Trigonal In2Ga3AlN6 from first principles

The starting structure is that of InN (P6_3mc), with 1/2 of the In replaced by Ga and 1/6 of the In replaced by Al in one ordered arrangement.

How was it computed?
VASP relaxed the cell in PBEsol, with PBE PAW potentials (N, Al, Ga_d, In_d), a 520 eV cutoff, Gaussian smearing of 0.02 eV. A copy was also relaxed with the machine-learned potential PET-OMat-S.

Computing times, on virtual CPUs of a shared server
Method | k-points | One run
PBEsol (VASP) | 8×8×2 | not given
r2SCAN+D3(BJ) (GPAW) | 8×8×2 | 4.7 min on 4 CPUs
HSE06 (VASP) | 5×5×1 | not given
PET-OMat-S | n/a | under 1 s on 1 CPU
One run is the wall time to compute the 12-atom cell from scratch, at fixed geometry with those k-points, plus any analysis of its bands, orbitals and charges, which differs between methods.

Where are the atoms?
The crystal is trigonal (P3m1). Its primitive cell in fractional coordinates:
a, b, c = 3.278, 3.278, 16.164 Å; α, β, γ = 90°, 90°, 120°
N 0.6667 0.3333 0.6995
N 0.3333 0.6667 0.8883
N 0.6667 0.3333 0.3617
N 0.3333 0.6667 0.5501
N 0.6667 0.3333 0.045
N 0.3333 0.6667 0.2034
Al 0.3333 0.6667 0.6656
Ga 0.3333 0.6667 0.0071
Ga 0.6667 0.3333 0.1654
Ga 0.3333 0.6667 0.3238
In 0.6667 0.3333 0.8343
In 0.6667 0.3333 0.4958

Al has 4 N at 1.87 to 1.97 Å; In has 4 N at 2.08 to 2.18 Å; Ga has 4 N at 1.92 to 1.99 Å.

What is known of its stability?
At 0 K, PET-OMat-S finds no imaginary vibration in a supercell of 48 atoms.

What does the calculation predict?
Property | PBEsol | PET-OMat-S
Formation energy (eV/atom) | −0.498 | −0.414
Bulk modulus (GPa) | 166 | 148
Shear modulus (GPa) | 83 | 84

The tight-binding model GFN1-xTB disagrees on the shear modulus, giving 41 GPa.